Relaxed structures: W3Mo2Si10

Films of W3Mo2Si10 were cut with (001) or (010) faces. Each has the bulk's composition, and bare surfaces. Indices refer to the conventional cell of the ordered crystal (Fmmm). On the tetragonal axes of the simpler crystal in which Mo and W aren't told apart, (001) is of the type {110} and (010) is of the type {001}. The in-plane lattice was held at the bulk's, and all atoms relaxed.

The (001) surface of W3Mo2Si10 (Fmmm), 11.4 Å film, relaxed in PBE (VASP):
15
Lattice="4.5478 0 0 -2.2602 3.9464 0 0 0 22.1143" pbc="T T F"
Si 2.24 1.338 6.468
Si 0.048 2.608 6.468
W 0 0 6.608
Si 3.423 0.652 8.759
Mo 1.144 1.973 8.809
Si -1.135 3.294 8.759
W 0 0 11.057
Si 2.28 1.315 11.057
Si 0.008 2.632 11.057
Mo 1.144 1.973 13.305
Si 3.423 0.652 13.355
Si -1.135 3.294 13.355
W 0 0 15.506
Si 2.24 1.338 15.646
Si 0.048 2.608 15.646

The (010) surface of W3Mo2Si10 (Fmmm), 7.9 Å film, relaxed in PBE (VASP):
30
Lattice="11.6283 0 0 -0.8947 4.4729 0 0 0 19.5353" pbc="T T F"
Si 2.239 0.448 6.604
Si 6.717 1.343 6.586
Si -0.447 2.236 6.594
Si 4.017 3.129 6.586
Si 8.495 4.025 6.604
W 0 0 7.821
W 4.468 0.894 7.832
Mo 8.942 1.789 7.849
Mo 1.791 2.684 7.849
W 6.265 3.579 7.832
Si 2.236 0.447 9.135
Si 6.713 1.343 9.13
Si -0.447 2.236 9.129
Si 4.02 3.13 9.13
Si 8.498 4.026 9.135
Si 0 0 10.406
Si 4.468 0.894 10.405
Si 8.945 1.789 10.4
Si 1.788 2.684 10.4
Si 6.266 3.579 10.405
Mo 2.238 0.448 11.686
W 6.712 1.343 11.704
W -0.447 2.236 11.714
W 4.021 3.13 11.704
Mo 8.495 4.025 11.686
Si 0 0 12.942
Si 4.464 0.893 12.949
Si 8.942 1.789 12.931
Si 1.791 2.684 12.931
Si 6.269 3.58 12.949
